Magnetic moments of SmNiP (P63/mmc)

The starting structure is Materials Project mp-1102777.

VASP relaxed the atoms and the lattice in PBE, with PBE PAW potentials (P, Ni_pv, Sm_3), a 520 eV cutoff, Gaussian smearing of 0.1 eV and 8×8×2 k-points along the computed cell's own vectors. The spins are collinear and spin–orbit coupling is left out, so no moment has an orbital part. An atom's moment is the part within a sphere round it, so the atoms' moments needn't add up to the cell's.

Computing times, on virtual CPUs of a shared Intel Xeon server
Method | k-points | Work | Runs | Total CPU time
PBE (VASP) | 8×8×2 | 1 cell of 12 atoms, relaxed | 7 | 4.8 h
A total includes any relaxation, mostly from another method's geometry, and further runs for band edges, spin states, other properties or references, whose cells and meshes can differ.

The 4f electrons of Sm are frozen in the core, as in Sm³⁺, so no computed moment includes theirs. By Hund's rules the free ion has 0.71 μB, from spin and orbit together, and a crystal's field can lower that. The PBE formation energy is against the pure elements, each relaxed by the same method, and has no fitted corrections. In a test on known compounds, such values lay typically 0.05 eV per atom from measured enthalpies, and over 0.18 in one case of ten. It doesn't show whether the crystal is stable against other compounds.

Property | Method and value
Net spin moment of the 12-atom cell, without the 4f electrons of Sm | PBE gives 0.00 μB
Formation energy | PBE gives −1.195 eV/atom
Volume | PBE gives 17.80 Å³ per atom

In PBE the state given has no atom with a moment of 0.1 μB or more, and no gap or one of under 0.1 eV. Its spins started with sizes of 1.5 μB on Ni. The crystal was first relaxed from a start with parallel spins, and two other patterns of signs were then tried at that geometry. Both ended with much the same moments as the first. An order that wasn't tried may lie lower. The relaxation kept the symmetry of the atoms and their starting spins. Any distortions of under 0.02 Å were then averaged out.

The crystal is hexagonal (P63/mmc). Its 12-atom cell in extended XYZ format, in Å:
12
Lattice="3.9384 0 0 -1.9692 3.4108 0 0 0 15.9003" pbc="T T T"
P 1.969 1.137 5.97
P 0 2.274 9.93
P 0 2.274 13.921
P 1.969 1.137 1.98
Ni 1.969 1.137 13.903
Ni 0 2.274 1.997
Ni 0 2.274 5.953
Ni 1.969 1.137 9.948
Sm 0 0 0
Sm 0 0 7.95
Sm 0 0 11.925
Sm 0 0 3.975

Spin moments in μB, without the 4f electrons of Sm, in the same order of atoms:
PBE: 0.00 0.00 0.00 0.00 0.00 0.00 0.00 0.00 0.00 0.00 0.00 0.00